Relaxed structures: Sc3Pt2Ga3

The outermost plane of Pt on both faces of a (10-10) film of Sc3Pt2Ga3 was replaced by Ni, Pd or Ir. The film has 16 atoms in its cell. They relaxed, at the in-plane lattice that an earlier step gave it.

A (10-10) film of Sc3Pt2Ga3, about 12 Å thick (on the ordered crystal's own axes), relaxed in PBEsol:
16
Lattice="7.0319 0 0 0 3.3299 0 0 0 24.0385" pbc="T T F"
Sc 5.118 0 6.801
Pt 0.173 1.665 6.92
Ga 2.749 1.665 7.531
Sc 0.581 0 8.941
Ga 5.066 1.665 9.059
Ga 2.608 1.665 10.424
Pt 6.977 1.665 10.973
Sc 4.856 0 11.431
Sc 1.34 0 12.607
Pt 3.461 1.665 13.066
Ga 6.124 1.665 13.615
Ga 1.55 1.665 14.979
Sc 4.097 0 15.097
Ga 6.265 1.665 16.507
Pt 3.689 1.665 17.118
Sc 1.602 0 17.237

A (10-10) film of Sc3Pt2Ga3, about 12 Å thick (on the ordered crystal's own axes), relaxed in r2SCAN:
16
Lattice="7.0319 0 0 0 3.3299 0 0 0 24.0385" pbc="T T F"
Sc 5.134 0 6.737
Pt 0.204 1.665 6.808
Ga 2.766 1.665 7.465
Sc 0.566 0 8.867
Ga 5.004 1.665 9.052
Ga 2.618 1.665 10.389
Pt 6.974 1.665 10.926
Sc 4.861 0 11.468
Sc 1.345 0 12.57
Pt 3.458 1.665 13.112
Ga 6.134 1.665 13.65
Ga 1.488 1.665 14.987
Sc 4.082 0 15.172
Ga 6.282 1.665 16.573
Pt 3.72 1.665 17.23
Sc 1.618 0 17.302

A (10-10) film of Sc3Pt2Ga3, about 12 Å thick (on the ordered crystal's own axes), with Ni for the outermost Pt, relaxed in PBEsol:
16
Lattice="7.0319 0 0 0 3.3299 0 0 0 23.4366" pbc="T T F"
Sc 5.038 0 6.56
Ni 0.046 1.665 6.815
Ga 2.62 1.665 7.182
Sc 0.597 0 8.65
Ga 5.192 1.665 8.741
Ga 2.665 1.665 10.097
Pt 0.015 1.665 10.707
Sc 4.922 0 11.103
Sc 1.406 0 12.334
Pt 3.531 1.665 12.73
Ga 6.181 1.665 13.339
Ga 1.676 1.665 14.695
Sc 4.113 0 14.786
Ga 6.136 1.665 16.255
Ni 3.562 1.665 16.622
Sc 1.522 0 16.876

A (10-10) film of Sc3Pt2Ga3, about 12 Å thick (on the ordered crystal's own axes), with Pd for the outermost Pt, relaxed in PBEsol:
16
Lattice="7.0319 0 0 0 3.3299 0 0 0 23.4366" pbc="T T F"
Sc 5.002 0 6.546
Pd 0.127 1.665 6.612
Ga 2.736 1.665 7.325
Sc 0.609 0 8.661
Ga 5.159 1.665 8.742
Ga 2.62 1.665 10.126
Pt 7.001 1.665 10.693
Sc 4.875 0 11.103
Sc 1.359 0 12.333
Pt 3.485 1.665 12.743
Ga 6.136 1.665 13.31
Ga 1.643 1.665 14.694
Sc 4.125 0 14.775
Ga 6.252 1.665 16.112
Pd 3.643 1.665 16.825
Sc 1.486 0 16.891

A (10-10) film of Sc3Pt2Ga3, about 12 Å thick (on the ordered crystal's own axes), with Pd for the outermost Pt, relaxed in r2SCAN:
16
Lattice="7.0319 0 0 0 3.3299 0 0 0 23.4366" pbc="T T F"
Sc 5.021 0 6.488
Pd 0.162 1.665 6.492
Ga 2.752 1.665 7.278
Sc 0.587 0 8.591
Ga 5.098 1.665 8.737
Ga 2.63 1.665 10.09
Pt 6.998 1.665 10.647
Sc 4.88 0 11.139
Sc 1.364 0 12.298
Pt 3.482 1.665 12.79
Ga 6.146 1.665 13.346
Ga 1.582 1.665 14.699
Sc 4.103 0 14.846
Ga 6.268 1.665 16.158
Sc 1.505 0 16.948
Pd 3.678 1.665 16.944

A (10-10) film of Sc3Pt2Ga3, about 12 Å thick (on the ordered crystal's own axes), with Ir for the outermost Pt, relaxed in PBEsol:
16
Lattice="7.0319 0 0 0 3.3299 0 0 0 23.4366" pbc="T T F"
Sc 5.198 0 6.424
Ir 0.124 1.665 6.721
Ga 2.725 1.665 7.28
Sc 0.568 0 8.675
Ga 5.182 1.665 8.672
Ga 2.561 1.665 10.136
Pt 6.949 1.665 10.743
Sc 4.821 0 11.051
Sc 1.305 0 12.386
Pt 3.434 1.665 12.694
Ga 6.077 1.665 13.301
Sc 4.084 0 14.761
Ga 1.666 1.665 14.765
Ga 6.241 1.665 16.157
Ir 3.64 1.665 16.715
Sc 1.682 0 17.013

A (10-10) film of Sc3Pt2Ga3, about 12 Å thick (on the ordered crystal's own axes), with Ir for the outermost Pt, relaxed in r2SCAN:
16
Lattice="7.0319 0 0 0 3.3299 0 0 0 23.4366" pbc="T T F"
Sc 5.192 0 6.373
Ir 0.138 1.665 6.651
Ga 2.731 1.665 7.223
Sc 0.561 0 8.629
Ga 5.155 1.665 8.649
Ga 2.571 1.665 10.108
Pt 6.954 1.665 10.718
Sc 4.826 0 11.061
Sc 1.31 0 12.375
Pt 3.438 1.665 12.718
Ga 6.087 1.665 13.328
Sc 4.077 0 14.807
Ga 1.639 1.665 14.787
Ga 6.247 1.665 16.213
Ir 3.654 1.665 16.786
Sc 1.676 0 17.064
